Relaxed structures: RuSi

In RuSi, one Si atom in 16 was replaced by In or Sb. All runs used one cell of 32 atoms, in which the atoms and the lattice relaxed.

RuSi (Pm-3m), relaxed in r2SCAN+SOC (our DFT code):
{"group": "Pm-3m", "cell": {"a": 2.914}, "sites": [["Ru", "1a", 0, 0, 0], ["Si", "1b", 0.5, 0.5, 0.5]]}

RuSi (Pm-3m), relaxed in HSE12 (our DFT code):
{"group": "Pm-3m", "cell": {"a": 2.895}, "sites": [["Ru", "1a", 0, 0, 0], ["Si", "1b", 0.5, 0.5, 0.5]]}

In substituting for Si in RuSi (Pm-3m), 1 in 16, relaxed in r2SCAN (our DFT code):
{"group": "Fm-3m", "cell": {"a": 11.731}, "sites": [["In", "4a", 0, 0, 0], ["Ru", "32f", 0.124, 0.124, 0.376], ["Ru", "32f", 0.1295, 0.1295, 0.1295], ["Si", "4b", 0, 0, 0.5], ["Si", "8c", 0.25, 0.25, 0.25], ["Si", "24d", 0, 0.25, 0.25], ["Si", "24e", 0, 0, 0.2521]]}

In substituting for Si in RuSi (Pm-3m), 1 in 16, relaxed in PBEsol (VASP):
{"group": "Fm-3m", "cell": {"a": 11.715}, "sites": [["In", "4a", 0, 0, 0], ["Ru", "32f", 0.124, 0.124, 0.376], ["Ru", "32f", 0.1294, 0.1294, 0.1294], ["Si", "4b", 0, 0, 0.5], ["Si", "8c", 0.25, 0.25, 0.25], ["Si", "24d", 0, 0.25, 0.25], ["Si", "24e", 0, 0, 0.2518]]}

In substituting for Si in RuSi (Pm-3m), 1 in 16, relaxed in LDA (our DFT code):
{"group": "Fm-3m", "cell": {"a": 11.644}, "sites": [["In", "4a", 0, 0, 0], ["Ru", "32f", 0.124, 0.124, 0.376], ["Ru", "32f", 0.1294, 0.1294, 0.1294], ["Si", "4b", 0, 0, 0.5], ["Si", "8c", 0.25, 0.25, 0.25], ["Si", "24d", 0, 0.25, 0.25], ["Si", "24e", 0, 0, 0.2518]]}

In substituting for Si in RuSi (Pm-3m), 1 in 16, relaxed in r2SCAN+SOC (our DFT code):
{"group": "Fm-3m", "cell": {"a": 11.732}, "sites": [["In", "4a", 0, 0, 0], ["Ru", "32f", 0.124, 0.124, 0.376], ["Ru", "32f", 0.1295, 0.1295, 0.1295], ["Si", "4b", 0, 0, 0.5], ["Si", "8c", 0.25, 0.25, 0.25], ["Si", "24d", 0, 0.25, 0.25], ["Si", "24e", 0, 0, 0.252]]}

In substituting for Si in RuSi (Pm-3m), 1 in 16, relaxed in HSE06 (our DFT code):
{"group": "Fm-3m", "cell": {"a": 11.683}, "sites": [["In", "4a", 0, 0, 0], ["Ru", "32f", 0.1241, 0.1241, 0.3759], ["Ru", "32f", 0.1295, 0.1295, 0.1295], ["Si", "4b", 0, 0, 0.5], ["Si", "8c", 0.25, 0.25, 0.25], ["Si", "24d", 0, 0.25, 0.25], ["Si", "24e", 0, 0, 0.2522]]}

In substituting for Si in RuSi (Pm-3m), 1 in 16, relaxed in HSE12 (our DFT code):
{"group": "Fm-3m", "cell": {"a": 11.656}, "sites": [["In", "4a", 0, 0, 0], ["Ru", "32f", 0.1241, 0.1241, 0.3759], ["Ru", "32f", 0.1294, 0.1294, 0.1294], ["Si", "4b", 0, 0, 0.5], ["Si", "8c", 0.25, 0.25, 0.25], ["Si", "24d", 0, 0.25, 0.25], ["Si", "24e", 0, 0, 0.2522]]}

Sb substituting for Si in RuSi (Pm-3m), 1 in 16, relaxed in r2SCAN (our DFT code):
{"group": "Fm-3m", "cell": {"a": 11.753}, "sites": [["Ru", "32f", 0.1245, 0.1245, 0.3755], ["Ru", "32f", 0.1281, 0.1281, 0.1281], ["Sb", "4a", 0, 0, 0], ["Si", "4b", 0, 0, 0.5], ["Si", "8c", 0.25, 0.25, 0.25], ["Si", "24d", 0, 0.25, 0.25], ["Si", "24e", 0, 0, 0.2555]]}

Sb substituting for Si in RuSi (Pm-3m), 1 in 16, relaxed in PBEsol (VASP):
{"group": "Fm-3m", "cell": {"a": 11.736}, "sites": [["Ru", "32f", 0.1246, 0.1246, 0.3754], ["Ru", "32f", 0.1281, 0.1281, 0.1281], ["Sb", "4a", 0, 0, 0], ["Si", "4b", 0, 0, 0.5], ["Si", "8c", 0.25, 0.25, 0.25], ["Si", "24d", 0, 0.25, 0.25], ["Si", "24e", 0, 0, 0.2551]]}

Sb substituting for Si in RuSi (Pm-3m), 1 in 16, relaxed in LDA (our DFT code):
{"group": "Fm-3m", "cell": {"a": 11.667}, "sites": [["Ru", "32f", 0.1245, 0.1245, 0.3755], ["Ru", "32f", 0.1281, 0.1281, 0.1281], ["Sb", "4a", 0, 0, 0], ["Si", "4b", 0, 0, 0.5], ["Si", "8c", 0.25, 0.25, 0.25], ["Si", "24d", 0, 0.25, 0.25], ["Si", "24e", 0, 0, 0.2552]]}

Sb substituting for Si in RuSi (Pm-3m), 1 in 16, relaxed in r2SCAN+SOC (our DFT code):
{"group": "Fm-3m", "cell": {"a": 11.753}, "sites": [["Ru", "32f", 0.1245, 0.1245, 0.3755], ["Ru", "32f", 0.1281, 0.1281, 0.1281], ["Sb", "4a", 0, 0, 0], ["Si", "4b", 0, 0, 0.5], ["Si", "8c", 0.25, 0.25, 0.25], ["Si", "24d", 0, 0.25, 0.25], ["Si", "24e", 0, 0, 0.2555]]}

Sb substituting for Si in RuSi (Pm-3m), 1 in 16, relaxed in HSE06 (our DFT code):
{"group": "Fm-3m", "cell": {"a": 11.703}, "sites": [["Ru", "32f", 0.1245, 0.1245, 0.3755], ["Ru", "32f", 0.128, 0.128, 0.128], ["Sb", "4a", 0, 0, 0], ["Si", "4b", 0, 0, 0.5], ["Si", "8c", 0.25, 0.25, 0.25], ["Si", "24d", 0, 0.25, 0.25], ["Si", "24e", 0, 0, 0.2556]]}

Sb substituting for Si in RuSi (Pm-3m), 1 in 16, relaxed in HSE12 (our DFT code):
{"group": "Fm-3m", "cell": {"a": 11.677}, "sites": [["Ru", "32f", 0.1246, 0.1246, 0.3754], ["Ru", "32f", 0.128, 0.128, 0.128], ["Sb", "4a", 0, 0, 0], ["Si", "4b", 0, 0, 0.5], ["Si", "8c", 0.25, 0.25, 0.25], ["Si", "24d", 0, 0.25, 0.25], ["Si", "24e", 0, 0, 0.2556]]}
